Trigonal LaHfPt2Ge2 from first principles

LaHfPt2Ge2 was modelled from LaScPt2Ge2 (P-3m1) by replacing Sc by Hf.

PBEsol: plane-wave DFT (our DFT code), gave the structure
HSE06: hybrid DFT (our DFT code), relaxed for itself

Computing times, on virtual CPUs of a shared AMD EPYC server
Method | k-points | One run
PBEsol (our DFT code) | 10×10×5 | 28 s on 1 CPU
r2SCAN (our DFT code) | 10×10×5 | 45 s on 1 CPU
MS-B86bl (VASP) | 10×10×5 | not given
HSE06 (our DFT code) | 8×8×4 | 1.8 min on 4 CPUs
One run is the wall time to compute the 6-atom cell from scratch, at fixed geometry with those k-points, plus any analysis of its bands, orbitals and charges, which differs between methods.

A machine-learned potential finds that this structure, once disturbed, distorts and gains at least 9 meV per atom. The plasma energy is the unscreened one, from the bands' slopes on the Fermi surface, which was sampled on a fine grid of its own, and not on the k-mesh. It is not the plasmon's energy, which is shifted by transitions between bands. Among metals that have been measured, Drude fits to optical data mostly come within 10% of such values for simple and noble metals. They are up to about 40% lower for transition metals and their compounds, and lower still for strongly correlated ones. The mean over directions is a root mean square. Spin-orbit coupling can matter with Hf and Pt: in tests on metals with 5d elements, it lowered the plasma energy by 5% typically and 17% at most. The product ρλ of resistivity and mean free path follows from the Fermi surface alone, which was sampled on a fine grid of its own, and not on the k-mesh. It assumes one mean free path λ for all electrons, and gives neither ρ nor λ by itself. The smaller it is, the less resistivity a thin film's or wire's surfaces add. As a guide to real films it is rough: among metals that have been measured, fits to resistivity against thickness match it for some, and are larger for most, at times tenfold. The mean over directions is a harmonic one, and can be far from the value in any one direction: here the values in the basal plane and along c differ by a factor of up to 1.6. Spin-orbit coupling can matter with Hf and Pt: in tests on W and Pt, it raised ρλ by 10 to 25%. HSE06 tends to make a metal's bands too wide and its moments too large, so a GGA is often nearer to measurement.

The crystal is trigonal (P-3m1). Its primitive cell in JSON:
{"lattice_angstrom": [[4.3526, 0.0, 0.0], [-2.1763, 3.7694, 0.0], [0.0, 0.0, 7.1295]], "species": ["Hf", "Ge", "Ge", "La", "Pt", "Pt"], "fractional": [[0.0, 0.0, 0.5], [0.3333, 0.6667, 0.7209], [0.6667, 0.3333, 0.2791], [0.0, 0.0, 0.0], [0.3333, 0.6667, 0.3158], [0.6667, 0.3333, 0.6842]]}

Formation energy (eV/atom): PBEsol gives −1.030, HSE06 gives −1.169
Volume per atom (Å³): PBEsol gives 19.50, HSE06 gives 19.93
Drude plasma energy (mean over directions), in eV: PBEsol gives 3.64
Resistivity times mean free path, ρλ (mean over directions), in 10⁻¹⁶ Ω m²: PBEsol gives 19.9

It has no band gap in PBEsol. It has none in HSE06 either.

At 0 K, PBEsol finds it unstable, with imaginary vibration at the zone centre (down to 37i cm⁻¹).